Trigonal Ba4N2HBr from first principles

The starting structure is a calculated one, made by putting other elements into a structure from the Materials Project or the Crystallography Open Database and relaxing it with the learned potential PET-OMat.

We optimised the atoms and lattice with plane-wave r2SCAN, keeping the symmetry. We then ran the hybrid HSE06 on the result. For comparison we relaxed it with PBEsol.

Computing times, on virtual CPUs of a shared AMD EPYC server
Method | k-points | One run
r2SCAN | 8×8×8 | 80 s on 1 CPU
PBEsol | 8×8×8 | 42 s on 1 CPU
r2SCAN (second run) | 8×8×8 | 48 s on 1 CPU
HSE06 | 4×4×4 | 30 s on 2 CPUs
r2SCANh+SOC | 4×4×4 | 2 min on 6 CPUs
One run is the wall time to compute the 8-atom cell from scratch, at fixed geometry with those k-points, plus any analysis of its bands, orbitals and charges, which differs between methods.

The formation energy's elemental references include the Br2 molecule. A static permittivity above about 25 can be sensitive to the pseudopotential for Ba. Programs then differ by 10 to 40%, and two that agree can share an error.

The crystal is trigonal (R-3m). Its primitive cell in fractional coordinates:
a, b, c = 4.076, 4.076, 15.003 Å; α, β, γ = 97.81°, 90°, 120°
H 0 0 0
N 0.7435 0.4871 0.2306
N 0.2565 0.5129 0.7694
Br 0.5 0 0.5
Ba 0.89 0.7801 0.6701
Ba 0.11 0.2199 0.3299
Ba 0.6233 0.2466 0.8699
Ba 0.3767 0.7534 0.1301

Property | Method and value
Band gap (eV) | r2SCAN gives 1.35, HSE06 gives 1.99, PBEsol gives 0.96
Formation energy (eV/atom) | r2SCAN gives −1.079, PBEsol gives −0.963
Volume per atom (Å³) | r2SCAN gives 26.65, PBEsol gives 25.56
Mean static permittivity | r2SCAN gives 53.6
Bulk modulus (GPa) | PBEsol gives 39
Harmonic-mean electron mass (m_e) | r2SCAN gives 0.751, PBEsol gives 0.719

In r2SCAN the gap is indirect; the valence edge is mainly N p; the conduction edge is mainly Ba d.

At 0 K, r2SCAN finds no imaginary vibration at the zone centre.